Relaxed structures: NiGa4Al

In NiGa4Al, one Ga atom in 16 was replaced by Zn or In. All runs used one cell of 24 atoms, in which the atoms and the lattice relaxed.

NiGa4Al (I4/mcm), relaxed in r2SCAN:
{"group": "I4/mcm", "cell": {"a": 6.221, "c": 9.645}, "sites": [["Al", "4c", 0, 0, 0], ["Ga", "16l", 0.1512, 0.3488, 0.3576], ["Ni", "4a", 0, 0, 0.25]]}

NiGa4Al (I4/mcm), relaxed in PBEsol:
{"group": "I4/mcm", "cell": {"a": 6.197, "c": 9.649}, "sites": [["Al", "4c", 0, 0, 0], ["Ga", "16l", 0.1514, 0.3486, 0.358], ["Ni", "4a", 0, 0, 0.25]]}

NiGa4Al (I4/mcm), relaxed in r2SCAN+SOC:
{"group": "I4/mcm", "cell": {"a": 6.222, "c": 9.641}, "sites": [["Al", "4c", 0, 0, 0], ["Ga", "16l", 0.1511, 0.3489, 0.3576], ["Ni", "4a", 0, 0, 0.25]]}

Zn substituting for Ga in NiGa4Al (I4/mcm), 1 in 16, relaxed in r2SCAN:
24
Lattice="-6.212 0.0108 -0.0079 0.0108 -6.212 -0.0079 0.0121 0.0121 9.6317" pbc="T T T"
Al -3.132 -3.104 0.004
Al -0.003 -0.031 0.012
Zn -5.233 -2.121 1.342
Ga -4.046 -5.27 1.353
Ga -0.947 -4.058 1.365
Ga -2.169 -0.946 1.361
Ni -0.002 -6.187 2.411
Ni -3.076 -3.113 2.411
Ga -2.171 -5.282 3.444
Ga -5.253 -4.001 3.398
Ga -0.9 -2.152 3.406
Ga -4.062 -0.951 3.424
Al -6.19 -6.166 4.796
Al -3.066 -3.09 4.804
Ga -2.149 -5.261 6.179
Ga -5.253 -4.014 6.171
Ga -0.913 -2.153 6.179
Ga -4.046 -0.935 6.172
Ni 0.015 -6.195 7.217
Ni -3.083 -3.097 7.217
Ga -4.032 -5.261 8.252
Ga -0.931 -4.042 8.288
Ga -5.255 -2.144 8.291
Ga -2.16 -0.932 8.26

Zn substituting for Ga in NiGa4Al (I4/mcm), 1 in 16, relaxed in PBEsol:
24
Lattice="-6.1797 0.0102 -0.0108 0.0102 -6.1797 -0.0108 0.0165 0.0165 9.6512" pbc="T T T"
Al -3.118 -3.087 0.003
Al -0.002 -0.033 0.014
Ga -4.026 -5.238 1.35
Zn -5.209 -2.114 1.341
Ga -0.924 -4.019 1.353
Ga -2.153 -0.942 1.36
Ni 0 -6.153 2.413
Ni -3.058 -3.094 2.413
Ga -2.152 -5.247 3.445
Ga -5.221 -3.981 3.411
Ga -0.896 -2.136 3.422
Ga -4.045 -0.95 3.427
Al -6.155 -6.132 4.801
Al -3.047 -3.071 4.812
Ga -2.135 -5.23 6.18
Ga -5.222 -3.995 6.176
Ga -0.91 -2.137 6.187
Ga -4.024 -0.93 6.176
Ni 0.018 -6.164 7.23
Ni -3.069 -3.077 7.23
Ga -4.01 -5.23 8.269
Ga -0.929 -4.024 8.299
Ga -5.229 -2.134 8.309
Ga -2.145 -0.925 8.28

Zn substituting for Ga in NiGa4Al (I4/mcm), 1 in 16, relaxed in r2SCAN+SOC:
24
Lattice="-6.2086 0.0074 -0.0071 0.0074 -6.2086 -0.0071 0.0109 0.0109 9.6367" pbc="T T T"
Al -3.133 -3.102 0.005
Al -0.002 -0.032 0.012
Zn -5.231 -2.123 1.345
Ga -4.048 -5.268 1.353
Ga -0.951 -4.059 1.366
Ga -2.167 -0.947 1.36
Ni -0.005 -6.185 2.413
Ni -3.077 -3.113 2.413
Ga -2.173 -5.281 3.449
Ga -5.252 -4.003 3.403
Ga -0.903 -2.152 3.41
Ga -4.061 -0.953 3.428
Al -6.191 -6.167 4.8
Al -3.067 -3.09 4.807
Ga -2.151 -5.259 6.183
Ga -5.253 -4.015 6.173
Ga -0.915 -2.153 6.18
Ga -4.044 -0.936 6.176
Ni 0.011 -6.191 7.221
Ni -3.083 -3.097 7.221
Ga -4.034 -5.259 8.258
Ga -0.933 -4.041 8.295
Ga -5.255 -2.147 8.295
Ga -2.159 -0.934 8.266

In substituting for Ga in NiGa4Al (I4/mcm), 1 in 16, relaxed in r2SCAN:
24
Lattice="-6.2654 0.0106 0.0117 0.0106 -6.2654 0.0117 -0.018 -0.018 9.7044" pbc="T T T"
In -5.337 -2.199 1.314
Ga -4.078 -5.323 1.415
Ga -1.026 -4.164 1.445
Ga -2.195 -0.95 1.404
Ni -0.023 -6.242 2.461
Ni -3.104 -3.161 2.461
Ga -2.199 -5.337 3.531
Ga -5.329 -4.099 3.513
Ga -0.972 -2.202 3.501
Ga -4.068 -0.93 3.518
Al -3.152 -3.143 4.866
Al -0.015 -0.025 4.855
Ga -5.315 -4.092 6.248
Ga -0.965 -2.187 6.237
Ga -4.066 -0.928 6.236
Ga -2.173 -5.311 6.257
Ni -6.265 -6.256 7.291
Ni -3.128 -3.137 7.279
Ga -5.297 -2.159 8.243
Ga -4.08 -5.327 8.34
Ga -0.925 -4.063 8.306
Ga -2.2 -0.952 8.329
Al -0.042 -6.2 9.694
Al -3.062 -3.18 9.694

In substituting for Ga in NiGa4Al (I4/mcm), 1 in 16, relaxed in PBEsol:
24
Lattice="-6.238 0.012 0.0134 0.012 -6.238 0.0134 -0.0207 -0.0207 9.7088" pbc="T T T"
In -5.326 -2.201 1.306
Ga -4.062 -5.298 1.415
Ga -1.032 -4.157 1.443
Ga -2.185 -0.949 1.402
Ni -0.024 -6.222 2.463
Ni -3.097 -3.149 2.463
Ga -2.191 -5.316 3.544
Ga -5.307 -4.083 3.52
Ga -0.97 -2.194 3.507
Ga -4.062 -0.937 3.512
Al -3.141 -3.129 4.871
Al -0.016 -0.028 4.858
Ga -0.961 -2.178 6.238
Ga -4.044 -0.919 6.227
Ga -2.156 -5.281 6.264
Ga -5.291 -4.074 6.251
Ni -6.235 -6.226 7.298
Ni -3.113 -3.122 7.285
Ga -5.264 -2.139 8.25
Ga -0.915 -4.04 8.326
Ga -2.188 -0.948 8.338
Ga -4.061 -5.301 8.352
Al -0.038 -6.179 9.701
Al -3.054 -3.163 9.701

In substituting for Ga in NiGa4Al (I4/mcm), 1 in 16, relaxed in r2SCAN+SOC:
24
Lattice="-6.2668 0.011 0.0129 0.011 -6.2668 0.0129 -0.0199 -0.0199 9.7005" pbc="T T T"
In -5.338 -2.199 1.316
Ga -4.078 -5.325 1.418
Ga -1.024 -4.163 1.446
Ga -2.197 -0.95 1.405
Ni -0.023 -6.244 2.461
Ni -3.105 -3.162 2.461
Ga -2.199 -5.338 3.529
Ga -5.331 -4.1 3.512
Ga -0.972 -2.203 3.499
Ga -4.068 -0.93 3.518
Al -3.154 -3.144 4.865
Al -0.017 -0.026 4.853
Ga -5.318 -4.094 6.248
Ga -0.966 -2.19 6.236
Ga -4.069 -0.93 6.236
Ga -2.176 -5.314 6.256
Ni -6.267 -6.259 7.29
Ni -3.131 -3.139 7.277
Ga -5.301 -2.163 8.242
Ga -4.081 -5.33 8.338
Ga -0.926 -4.065 8.302
Ga -2.202 -0.954 8.325
Al -0.044 -6.203 9.692
Al -3.064 -3.183 9.692
